Tetragonal TaMo6 from first principles

The starting structure is a calculated one from the Alexandria database (agm003258741).

r2SCAN: meta-GGA DFT (our DFT code), gave the structure
HSE06: hybrid DFT (our DFT code), at the r2SCAN geometry
PBEsol: plane-wave DFT (our DFT code), relaxed for itself
SevenNet-0: machine-learned potential, relaxed for itself

Computing times, on virtual CPUs of a shared AMD EPYC server
Method | k-points | One run
r2SCAN (our DFT code) | 11×11×11 | 63 s on 1 CPU
r2SCAN (VASP) | 11×11×11 | not given
PBEsol (our DFT code) | 11×11×11 | 40 s on 1 CPU
MS-PBEl (VASP) | 11×11×11 | not given
r2SCAN+SOC (our DFT code) | 11×11×11 | 1.7 min on 2 CPUs
HSE06 (our DFT code) | 10×10×10 | 33 s on 16 CPUs
HISS (our DFT code) | 10×10×10 | 31 s on 16 CPUs
SevenNet-0 | n/a | under 1 s on 1 CPU
One run is the wall time to compute the 7-atom cell from scratch, at fixed geometry with those k-points, plus any analysis of its bands, orbitals and charges, which differs between methods.

HSE06 tends to make a metal's bands too wide and its moments too large, so a GGA is often nearer to measurement. The density of states is a broadened average over interpolated bands, and can be 20% or more from the value at the Fermi level itself.

{"space_group": "I4/mmm (No. 139)", "abc_angstrom": [3.167, 3.167, 22.248], "angles": [90, 90, 90], "sites": [["Mo", "4e", 0, 0, 0.1431], ["Mo", "4e", 0, 0, 0.2845], ["Mo", "4e", 0, 0, 0.4256], ["Ta", "2a", 0, 0, 0]]}

At 0 K, PBEsol finds no imaginary vibration at the zone centre, though SevenNet-0 finds it unstable, with imaginary vibration in a supercell of 28 atoms (down to 50i cm⁻¹).

Formation energy (eV/atom): r2SCAN gives −0.082, PBEsol gives −0.077, SevenNet-0 gives −0.079
Volume per atom (Å³): r2SCAN gives 15.94, PBEsol gives 15.62, SevenNet-0 gives 16.31
Bulk modulus (GPa): PBEsol gives 271, SevenNet-0 gives 200
Density of states at E_F (states/eV per atom): r2SCAN gives 0.45, HSE06 gives 0.34, PBEsol gives 0.49
Shear modulus (GPa): PBEsol gives 124, SevenNet-0 gives 29
Debye temperature from elasticity (K): PBEsol gives 438, SevenNet-0 gives 216
Highest phonon at Γ (cm⁻¹): PBEsol gives 269, SevenNet-0 gives 195

It has no band gap in r2SCAN, and the states at the Fermi level are mainly Mo d. It has none in HSE06 or HISS either.